Relaxed structures: In2TeS

One point defect at a time was put into a sheet of In2TeS: In vacancy (next to 1 In and 3 S); In vacancy (next to 1 In and 3 Te); Te vacancy. The perfect cell has 36 atoms. Its lattice was held, and the atoms relaxed.

A sheet of In2TeS, relaxed in r2SCAN+rVV10+SOC:
36
Lattice="12.275 0 0 -6.1375 10.6304 0 0 0 18.3704" pbc="T T F"
Te 2.046 1.181 6.526
Te 6.137 1.181 6.526
Te 10.229 1.181 6.526
Te 0 4.725 6.526
Te 4.092 4.725 6.526
Te 8.183 4.725 6.526
Te -2.046 8.268 6.526
Te 2.046 8.268 6.526
Te 6.137 8.268 6.526
In 0 0 8.023
In 4.092 0 8.023
In 8.183 0 8.023
In -2.046 3.543 8.023
In 2.046 3.543 8.023
In 6.137 3.543 8.023
In -4.092 7.087 8.023
In 0 7.087 8.023
In 4.092 7.087 8.023
In 0 0 10.802
In 4.092 0 10.802
In 8.183 0 10.802
In -2.046 3.543 10.802
In 2.046 3.543 10.802
In 6.137 3.543 10.802
In -4.092 7.087 10.802
In 0 7.087 10.802
In 4.092 7.087 10.802
S 0 2.362 11.84
S 4.092 2.362 11.84
S 8.183 2.362 11.84
S -2.046 5.906 11.84
S 2.046 5.906 11.84
S 6.137 5.906 11.84
S -4.092 9.449 11.84
S 0 9.449 11.84
S 4.092 9.449 11.84

A neutral In vacancy (next to 1 In and 3 S) in a sheet of In2TeS, 36-atom cell, relaxed in r2SCAN:
35
Lattice="12.3705 0 0 -6.1852 10.7132 0 0 0 18.3704" pbc="T T F"
Te 6.185 1.218 6.259
Te 4.147 4.748 6.259
Te 8.223 4.748 6.259
Te 0 4.77 6.448
Te -2.054 8.328 6.448
Te 2.054 8.328 6.448
Te 1.759 1.015 7.36
Te 10.612 1.015 7.36
Te 6.185 8.683 7.36
In 6.185 3.571 7.83
In -2.135 3.727 7.954
In 2.135 3.727 7.954
In -4.024 7.001 7.954
In 4.024 7.001 7.954
In 0 7.142 7.997
In -1.89 10.698 7.954
In 1.89 10.698 7.954
In 0 0 9.737
In 6.185 3.571 10.65
In -2.079 3.664 10.724
In 2.079 3.664 10.724
In -4.051 7.081 10.724
In 4.051 7.081 10.724
In -1.973 10.681 10.724
In 1.973 10.681 10.724
In 0 7.142 10.832
S 0 2.244 11.28
S -4.242 9.591 11.28
S 4.242 9.591 11.28
S 4.137 2.388 11.675
S 8.234 2.388 11.675
S 6.185 5.937 11.675
S -2.03 5.97 11.914
S 2.03 5.97 11.914
S 0 9.486 11.914

A neutral In vacancy (next to 1 In and 3 S) in a sheet of In2TeS, 36-atom cell, relaxed in PBEsol:
35
Lattice="12.2389 0 0 -6.1194 10.5992 0 0 0 18.3704" pbc="T T F"
Te 6.119 1.216 6.251
Te 4.113 4.692 6.251
Te 8.126 4.692 6.251
Te 0 4.728 6.444
Te -2.025 8.235 6.444
Te 2.025 8.235 6.444
Te 1.715 0.99 7.353
Te 10.524 0.99 7.353
Te 6.119 8.619 7.353
In 6.119 3.533 7.854
In -2.117 3.691 7.958
In 2.117 3.691 7.958
In -3.982 6.92 7.958
In 3.982 6.92 7.958
In 0 7.066 8.02
In -1.865 10.588 7.958
In 1.865 10.588 7.958
In 0 0 9.732
In 6.119 3.533 10.65
In -2.058 3.628 10.709
In 2.058 3.628 10.709
In -4.006 7.003 10.709
In 4.006 7.003 10.709
In -1.949 10.567 10.709
In 1.949 10.567 10.709
In 0 7.066 10.828
S 0 2.21 11.288
S -4.206 9.494 11.288
S 4.206 9.494 11.288
S 4.091 2.362 11.688
S 8.148 2.362 11.688
S 6.119 5.875 11.688
S -2.01 5.905 11.923
S 2.01 5.905 11.923
S 0 9.388 11.923

A neutral In vacancy (next to 1 In and 3 S) in a sheet of In2TeS, 36-atom cell, relaxed in r2SCAN+rVV10+SOC:
35
Lattice="12.275 0 0 -6.1375 10.6304 0 0 0 18.3704" pbc="T T F"
Te 6.137 1.205 6.249
Te 4.112 4.713 6.249
Te 8.163 4.713 6.249
Te 0 4.729 6.439
Te -2.042 8.266 6.439
Te 2.042 8.266 6.439
Te 1.751 1.011 7.364
Te 10.524 1.011 7.364
Te 6.137 8.608 7.364
In 6.137 3.543 7.827
In -2.121 3.712 7.964
In 2.121 3.712 7.964
In -3.983 6.937 7.964
In 3.983 6.937 7.964
In 0 7.087 7.996
In -1.862 10.611 7.964
In 1.862 10.611 7.964
In 0 0 9.716
In 6.137 3.543 10.634
In -2.061 3.639 10.722
In 2.061 3.639 10.722
In -4.017 7.026 10.722
In 4.017 7.026 10.722
In -1.956 10.596 10.722
In 1.956 10.596 10.722
In 0 7.087 10.818
S 0 2.218 11.282
S -4.216 9.521 11.282
S 4.217 9.521 11.282
S 4.106 2.371 11.68
S 8.169 2.371 11.68
S 6.137 5.889 11.68
S -2.011 5.926 11.924
S 2.011 5.926 11.924
S 0 9.409 11.924

A neutral In vacancy (next to 1 In and 3 Te) in a sheet of In2TeS, 36-atom cell, relaxed in r2SCAN:
35
Lattice="12.3705 0 0 -6.1852 10.7132 0 0 0 18.3704" pbc="T T F"
Te 6.185 1.218 6.338
Te 4.147 4.748 6.338
Te 8.223 4.748 6.338
Te 0 4.77 6.528
Te -2.054 8.328 6.528
Te 2.054 8.328 6.528
Te 1.759 1.015 7.439
Te 10.612 1.015 7.439
Te 6.185 8.683 7.439
In 6.185 3.571 7.909
In -2.135 3.728 8.033
In 2.135 3.728 8.033
In -4.024 7.001 8.033
In 4.024 7.001 8.033
In -1.89 10.698 8.033
In 1.89 10.698 8.033
In 0 7.142 8.076
In 0 0 9.816
In 6.185 3.571 10.729
In -2.079 3.664 10.804
In 2.079 3.664 10.804
In -4.051 7.081 10.804
In 4.051 7.081 10.804
In -1.973 10.681 10.804
In 1.973 10.681 10.804
In 0 7.142 10.911
S 0 2.244 11.359
S -4.242 9.591 11.359
S 4.242 9.591 11.359
S 4.137 2.388 11.754
S 8.234 2.388 11.754
S 6.185 5.937 11.754
S -2.03 5.97 11.993
S 2.03 5.97 11.993
S 0 9.486 11.993

A neutral In vacancy (next to 1 In and 3 Te) in a sheet of In2TeS, 36-atom cell, relaxed in PBEsol:
35
Lattice="12.2389 0 0 -6.1194 10.5992 0 0 0 18.3704" pbc="T T F"
Te 6.119 1.216 6.33
Te 4.113 4.692 6.33
Te 8.126 4.692 6.33
Te 0 4.728 6.523
Te -2.025 8.235 6.523
Te 2.025 8.235 6.523
Te 1.715 0.99 7.432
Te 10.524 0.99 7.432
Te 6.119 8.619 7.432
In 6.119 3.533 7.933
In -2.117 3.691 8.037
In 2.117 3.691 8.037
In -3.982 6.92 8.037
In 3.982 6.92 8.037
In -1.865 10.588 8.037
In 1.865 10.588 8.037
In 0 7.066 8.099
In 0 0 9.811
In 6.119 3.533 10.729
In -2.058 3.628 10.789
In 2.058 3.628 10.789
In -4.006 7.003 10.789
In 4.006 7.003 10.789
In -1.949 10.567 10.789
In 1.949 10.567 10.789
In 0 7.066 10.907
S 0 2.21 11.368
S -4.206 9.494 11.368
S 4.206 9.494 11.368
S 4.091 2.362 11.767
S 8.148 2.362 11.767
S 6.119 5.875 11.767
S -2.01 5.905 12.002
S 2.01 5.905 12.002
S 0 9.388 12.002

A neutral In vacancy (next to 1 In and 3 Te) in a sheet of In2TeS, 36-atom cell, relaxed in r2SCAN+rVV10+SOC:
35
Lattice="12.275 0 0 -6.1375 10.6304 0 0 0 18.3704" pbc="T T F"
Te 6.137 1.205 6.328
Te 4.112 4.713 6.328
Te 8.163 4.713 6.328
Te 0 4.729 6.518
Te -2.042 8.266 6.518
Te 2.042 8.266 6.518
Te 1.751 1.011 7.443
Te 10.524 1.011 7.443
Te 6.137 8.608 7.443
In 6.137 3.543 7.906
In -2.121 3.712 8.044
In 2.121 3.712 8.044
In -3.983 6.937 8.044
In 3.983 6.937 8.044
In -1.862 10.611 8.044
In 1.862 10.611 8.044
In 0 7.087 8.075
In 0 0 9.795
In 6.137 3.543 10.713
In -2.061 3.639 10.802
In 2.061 3.639 10.802
In -4.017 7.026 10.802
In 4.017 7.026 10.802
In -1.956 10.596 10.802
In 1.956 10.596 10.802
In 0 7.087 10.898
S 0 2.218 11.362
S -4.216 9.521 11.362
S 4.216 9.521 11.362
S 4.106 2.371 11.759
S 8.169 2.371 11.759
S 6.137 5.889 11.759
S -2.011 5.926 12.003
S 2.011 5.926 12.003
S 0 9.409 12.003

A neutral Te vacancy in a sheet of In2TeS, 36-atom cell, relaxed in r2SCAN:
35
Lattice="12.3705 0 0 -6.1852 10.7132 0 0 0 18.3704" pbc="T T F"
Te 8.247 4.761 6.525
Te 2.062 8.332 6.452
Te 6.041 1.181 6.593
Te 10.453 1.181 6.593
Te 0.08 4.641 6.593
Te 4.043 4.641 6.593
Te -2.126 8.462 6.593
Te 6.249 8.462 6.593
In 0.385 0.222 8.016
In 3.739 0.222 8.016
In 2.062 3.127 8.016
In 6.198 3.578 8.041
In 10.296 3.578 8.041
In 0.01 7.148 7.96
In 4.114 7.148 7.96
In 8.247 7.127 8.041
In 2.062 10.702 7.96
In 0.049 0.028 10.821
In 4.075 0.028 10.821
In 8.247 0.016 10.754
In 2.062 3.515 10.821
In -2.061 3.57 10.832
In 6.184 3.57 10.832
In -4.124 7.143 10.832
In -0.014 7.134 10.754
In 4.138 7.134 10.754
S 2.062 5.938 11.737
S -0.012 9.53 11.737
S 4.135 9.53 11.737
S 8.247 2.366 11.834
S -2.049 5.959 11.834
S 6.173 5.959 11.834
S -0.021 2.393 11.89
S 4.145 2.393 11.89
S -4.124 9.498 11.89

A neutral Te vacancy in a sheet of In2TeS, 36-atom cell, relaxed in PBEsol:
35
Lattice="12.2389 0 0 -6.1194 10.5992 0 0 0 18.3704" pbc="T T F"
Te 2.04 8.244 6.445
Te 8.159 4.711 6.518
Te 5.967 1.167 6.593
Te 10.351 1.167 6.593
Te 0.086 4.584 6.593
Te 3.994 4.584 6.593
Te -2.106 8.381 6.593
Te 6.186 8.381 6.593
In 0.402 0.232 8.023
In 3.677 0.232 8.023
In 2.04 3.068 8.023
In 0.008 7.071 7.965
In 4.072 7.071 7.965
In 2.04 10.59 7.965
In 6.135 3.542 8.052
In 10.184 3.542 8.052
In 8.159 7.048 8.052
In 8.159 0.019 10.738
In -0.016 7.057 10.738
In 4.096 7.057 10.738
In 0.055 0.032 10.805
In 4.025 0.032 10.805
In -2.039 3.533 10.823
In 2.04 3.47 10.805
In 6.119 3.533 10.823
In -4.08 7.067 10.823
S 2.04 5.872 11.737
S -0.015 9.43 11.737
S 4.094 9.43 11.737
S 8.159 2.34 11.845
S -2.026 5.896 11.845
S 6.106 5.896 11.845
S -0.023 2.368 11.902
S 4.102 2.368 11.902
S -4.08 9.395 11.902

A neutral Te vacancy in a sheet of In2TeS, 36-atom cell, relaxed in r2SCAN+rVV10+SOC:
35
Lattice="12.275 0 0 -6.1375 10.6304 0 0 0 18.3704" pbc="T T F"
Te 2.046 8.268 6.442
Te 8.183 4.725 6.514
Te 5.994 1.173 6.589
Te 10.373 1.173 6.589
Te 0.079 4.604 6.589
Te 4.012 4.604 6.589
Te -2.11 8.397 6.589
Te 6.202 8.397 6.589
In 0.394 0.228 8.014
In 3.697 0.228 8.014
In 2.046 3.088 8.014
In 0.012 7.094 7.968
In 4.08 7.094 7.968
In 2.046 10.617 7.968
In 6.154 3.553 8.051
In 10.212 3.553 8.051
In 8.183 7.067 8.051
In 8.183 0.016 10.75
In -0.013 7.079 10.75
In 4.105 7.079 10.75
In 0.048 0.028 10.803
In 4.043 0.028 10.803
In -2.044 3.542 10.83
In 2.046 3.488 10.803
In 6.135 3.542 10.83
In -4.092 7.089 10.83
S 2.046 5.891 11.747
S -0.013 9.457 11.747
S 4.105 9.457 11.747
S 8.183 2.347 11.845
S -2.032 5.914 11.845
S 6.124 5.914 11.845
S -0.019 2.373 11.894
S 4.111 2.373 11.894
S -4.092 9.427 11.894
